Crystal record: Os2MnCoSn8 (P4212)

Os2MnCoSn8 was built from FeCoSn4 (I422) by replacing Fe by Os, then making a 2 + 2 superlattice of Co and Mn (001) planes.

Structure relaxed by PBEsol in the program VASP. Also run on that structure: r2SCAN (VASP). Relaxed separately: the machine-learned potential SevenNet-0.

Computing times, on virtual CPUs of a shared Intel Xeon server
Method | k-points | One run
PBEsol (VASP) | 5×5×3 | not given
r2SCAN (VASP) | 5×5×3 | not given
SevenNet-0 | n/a | under 1 s on 1 CPU
PBEsol+DMFT (w2dynamics) | 6×6×4 | 18 min on 16 CPUs
One run is the wall time to compute the 24-atom cell from scratch, at fixed geometry with those k-points, plus any analysis of its bands, orbitals and charges, which differs between methods. DMFT's k-points and times are for primitive cells, which can have fewer atoms, and one run covers its bands and all the iterations of its loop.

The formation energy's elemental references include antiferromagnetic fcc Mn. The density of states is a broadened average over interpolated bands, and can be 20% or more from the value at the Fermi level itself. The spins were started parallel, and another order may lie lower.

The crystal is tetragonal, P4212 (No. 90), with a = 6.471 Å, c = 10.867 Å. Its sites are Os 2c (0, 1/2, 0.1221), 2c (1/2, 0, 0.3707); Mn 2c (1/2, 0, 0.1264); Co 2c (0, 1/2, 0.3767); Sn 4e (0.160, 0.160, 0), 4f (0.162, 0.162, 1/2), 8g (0.335, 0.345, 0.2526).

Formation energy (eV/atom): PBEsol gives −0.039, SevenNet-0 gives −0.033
Spin moment per atom (μB): PBEsol gives 0.24, r2SCAN gives 0.30
Volume per atom (Å³): PBEsol gives 18.96, SevenNet-0 gives 20.17
Bulk modulus (GPa): SevenNet-0 gives 78
Density of states within 0.4 eV of E_F (states/eV per atom): PBEsol gives 0.58, r2SCAN gives 0.49

It has no band gap in PBEsol. Dynamical mean-field theory (PBEsol+DMFT in w2dynamics; U = 7.3 eV and J = 0.88 eV on Co d; U = 6 eV and J = 0.76 eV on Mn d) describes the paramagnet at 600 K. Such results depend on U and J. The paramagnet is a bad metal, in which d electrons of Mn scatter too strongly to form quasiparticles, so it has no mass enhancement. It has unscreened d moments of up to 2.9 μB.

At 0 K, SevenNet-0 finds no imaginary vibration at the zone centre.